Ti2IrRh3Sn2 (C222)

Ti2IrRh3Sn2 was modelled from TiRh2Sn (I4/mmm) by replacing 25% of the Rh by Ir in an ordered pattern.

How was it computed?
r2SCAN: meta-GGA DFT, gave the structure
HSE06: hybrid DFT, relaxed for itself
PBEsol: plane-wave DFT, relaxed for itself

Computing times, on virtual CPUs of a shared AMD EPYC server
Method | k-points | One run
r2SCAN | 8×8×7 | 2 min on 1 CPU
PBEsol | 8×8×7 | 72 s on 1 CPU
r2SCAN+SOC | 8×8×7 | 2.2 min on 2 CPUs
HSE06 | 7×7×6 | 90 s on 6 CPUs
One run is the wall time to compute the 8-atom cell from scratch, at fixed geometry with those k-points, plus any analysis of its bands, orbitals and charges, which differs between methods.

HSE06 tends to make a metal's bands too wide and its moments too large, so a GGA is often nearer to measurement. The density of states is a broadened average over interpolated bands, and can be 20% or more from the value at the Fermi level itself.

Where are the atoms?
The crystal is orthorhombic (C222). Its primitive cell in extended XYZ format, in Å:
8
Lattice="-2.0573 2.0573 -3.6781 2.0573 -2.0573 -3.6781 -4.1149 -4.1149 0" pbc="T T T"
Ti -4.091 -4.091 0
Ti -2.081 -2.081 -3.678
Ir -2.058 -4.115 -1.839
Rh -2.057 0 -1.839
Rh -4.115 -2.058 -1.839
Rh 0 -2.057 -1.839
Sn -0.022 -0.022 -3.678
Sn -2.035 -2.035 0

What is known of its stability?
At 0 K, r2SCAN finds no imaginary vibration at the zone centre. Its r2SCAN energy of mixing from TiRh2Sn and TiIr2Sn in the I4/mmm structure is −5 meV/atom.

What does the calculation predict?
Formation energy (eV/atom): r2SCAN gives −0.759, HSE06 gives −0.942, PBEsol gives −0.729
Volume per atom (Å³): r2SCAN gives 15.57, HSE06 gives 15.39, PBEsol gives 15.32
Bulk modulus (GPa): PBEsol gives 215
Density of states within 0.4 eV of E_F (states/eV per atom): r2SCAN gives 0.50, HSE06 gives 0.20, PBEsol gives 0.57
Shear modulus (GPa): PBEsol gives 85
Debye temperature from elasticity (K): PBEsol gives 369

It has no band gap in r2SCAN, and the states at the Fermi level are mainly Ti d and Rh d. It has none in HSE06 either.